Relaxed structures: CuBSe2

A uniaxial stress strained CuBSe2 along [001]. Positive strain is tensile. The atoms and the rest of the lattice relaxed, so that the only stress is the imposed one.

CuBSe2 (I-42d), relaxed in CAM-B3LYP (VASP):
{"group": "I-42d", "cell": {"a": 5.345, "c": 9.655}, "sites": [["B", "4b", 0, 0, 0.5], ["Cu", "4a", 0, 0, 0], ["Se", "8d", 0.1975, 0.75, 0.625]]}

CuBSe2 (I-42d), relaxed in PBEsol+D3 (SIESTA):
{"group": "I-42d", "cell": {"a": 5.27, "c": 9.518}, "sites": [["B", "4b", 0, 0, 0.5], ["Cu", "4a", 0, 0, 0], ["Se", "8d", 0.2038, 0.75, 0.625]]}

CuBSe2 (I-42d), -1.5% uniaxial strain along [001], relaxed in r2SCAN (VASP):
{"group": "I-42d", "cell": {"a": 5.317, "c": 9.525}, "sites": [["B", "4b", 0, 0, 0.5], ["Cu", "4a", 0, 0, 0], ["Se", "8d", 0.2028, 0.75, 0.625]]}

CuBSe2 (I-42d), -1.5% uniaxial strain along [001], relaxed in PBEsol (VASP):
{"group": "I-42d", "cell": {"a": 5.275, "c": 9.503}, "sites": [["B", "4b", 0, 0, 0.5], ["Cu", "4a", 0, 0, 0], ["Se", "8d", 0.2044, 0.75, 0.625]]}

CuBSe2 (I-42d), -1.5% uniaxial strain along [001], relaxed in HSE06 (VASP):
{"group": "I-42d", "cell": {"a": 5.351, "c": 9.434}, "sites": [["B", "4b", 0, 0, 0.5], ["Cu", "4a", 0, 0, 0], ["Se", "8d", 0.1977, 0.75, 0.625]]}

CuBSe2 (I-42d), -1.5% uniaxial strain along [001], relaxed in CAM-B3LYP (VASP):
{"group": "I-42d", "cell": {"a": 5.379, "c": 9.502}, "sites": [["B", "4b", 0, 0, 0.5], ["Cu", "4a", 0, 0, 0], ["Se", "8d", 0.1967, 0.75, 0.625]]}

CuBSe2 (I-42d), -1.5% uniaxial strain along [001], relaxed in PBEsol+D3 (SIESTA):
{"group": "I-42d", "cell": {"a": 5.299, "c": 9.376}, "sites": [["B", "4b", 0, 0, 0.5], ["Cu", "4a", 0, 0, 0], ["Se", "8d", 0.2032, 0.75, 0.625]]}

CuBSe2 (I-42d), -3% uniaxial strain along [001], relaxed in r2SCAN (VASP):
{"group": "I-42d", "cell": {"a": 5.346, "c": 9.38}, "sites": [["B", "4b", 0, 0, 0.5], ["Cu", "4a", 0, 0, 0], ["Se", "8d", 0.2021, 0.75, 0.625]]}

CuBSe2 (I-42d), -3% uniaxial strain along [001], relaxed in PBEsol (VASP):
{"group": "I-42d", "cell": {"a": 5.304, "c": 9.358}, "sites": [["B", "4b", 0, 0, 0.5], ["Cu", "4a", 0, 0, 0], ["Se", "8d", 0.2038, 0.75, 0.625]]}

CuBSe2 (I-42d), -3% uniaxial strain along [001], relaxed in HSE06 (VASP):
{"group": "I-42d", "cell": {"a": 5.379, "c": 9.29}, "sites": [["B", "4b", 0, 0, 0.5], ["Cu", "4a", 0, 0, 0], ["Se", "8d", 0.1971, 0.75, 0.625]]}

CuBSe2 (I-42d), -3% uniaxial strain along [001], relaxed in CAM-B3LYP (VASP):
{"group": "I-42d", "cell": {"a": 5.393, "c": 9.357}, "sites": [["B", "4b", 0, 0, 0.5], ["Cu", "4a", 0, 0, 0], ["Se", "8d", 0.1963, 0.75, 0.625]]}

CuBSe2 (I-42d), -3% uniaxial strain along [001], relaxed in PBEsol+D3 (SIESTA):
{"group": "I-42d", "cell": {"a": 5.33, "c": 9.233}, "sites": [["B", "4b", 0, 0, 0.5], ["Cu", "4a", 0, 0, 0], ["Se", "8d", 0.2026, 0.75, 0.625]]}

CuBSe2 (I-42d), -4.5% uniaxial strain along [001], relaxed in r2SCAN (VASP):
{"group": "I-42d", "cell": {"a": 5.377, "c": 9.235}, "sites": [["B", "4b", 0, 0, 0.5], ["Cu", "4a", 0, 0, 0], ["Se", "8d", 0.2014, 0.75, 0.625]]}

CuBSe2 (I-42d), -4.5% uniaxial strain along [001], relaxed in PBEsol (VASP):
{"group": "I-42d", "cell": {"a": 5.334, "c": 9.213}, "sites": [["B", "4b", 0, 0, 0.5], ["Cu", "4a", 0, 0, 0], ["Se", "8d", 0.2032, 0.75, 0.625]]}

CuBSe2 (I-42d), -4.5% uniaxial strain along [001], relaxed in HSE06 (VASP):
{"group": "I-42d", "cell": {"a": 5.411, "c": 9.146}, "sites": [["B", "4b", 0, 0, 0.5], ["Cu", "4a", 0, 0, 0], ["Se", "8d", 0.1963, 0.75, 0.625]]}

CuBSe2 (I-42d), -4.5% uniaxial strain along [001], relaxed in CAM-B3LYP (VASP):
{"group": "I-42d", "cell": {"a": 5.429, "c": 9.212}, "sites": [["B", "4b", 0, 0, 0.5], ["Cu", "4a", 0, 0, 0], ["Se", "8d", 0.1954, 0.75, 0.625]]}

CuBSe2 (I-42d), -4.5% uniaxial strain along [001], relaxed in PBEsol+D3 (SIESTA):
{"group": "I-42d", "cell": {"a": 5.361, "c": 9.091}, "sites": [["B", "4b", 0, 0, 0.5], ["Cu", "4a", 0, 0, 0], ["Se", "8d", 0.202, 0.75, 0.625]]}

CuBSe2 (I-42d), -4.5% uniaxial strain along [001], other dimensions held, relaxed in r2SCAN (VASP):
{"group": "I-42d", "cell": {"a": 5.289, "c": 9.235}, "sites": [["B", "4b", 0, 0, 0.5], ["Cu", "4a", 0, 0, 0], ["Se", "8d", 0.2028, 0.75, 0.625]]}

CuBSe2 (I-42d), -4.5% uniaxial strain along [001], other dimensions held, relaxed in PBEsol (VASP):
{"group": "I-42d", "cell": {"a": 5.248, "c": 9.213}, "sites": [["B", "4b", 0, 0, 0.5], ["Cu", "4a", 0, 0, 0], ["Se", "8d", 0.2043, 0.75, 0.625]]}

CuBSe2 (I-42d), -4.5% uniaxial strain along [001], other dimensions held, relaxed in HSE06 (VASP):
{"group": "I-42d", "cell": {"a": 5.322, "c": 9.146}, "sites": [["B", "4b", 0, 0, 0.5], ["Cu", "4a", 0, 0, 0], ["Se", "8d", 0.1981, 0.75, 0.625]]}

CuBSe2 (I-42d), -4.5% uniaxial strain along [001], other dimensions held, relaxed in CAM-B3LYP (VASP):
{"group": "I-42d", "cell": {"a": 5.342, "c": 9.212}, "sites": [["B", "4b", 0, 0, 0.5], ["Cu", "4a", 0, 0, 0], ["Se", "8d", 0.1973, 0.75, 0.625]]}

CuBSe2 (I-42d), -4.5% uniaxial strain along [001], other dimensions held, relaxed in PBEsol+D3 (SIESTA):
{"group": "I-42d", "cell": {"a": 5.269, "c": 9.091}, "sites": [["B", "4b", 0, 0, 0.5], ["Cu", "4a", 0, 0, 0], ["Se", "8d", 0.203, 0.75, 0.625]]}
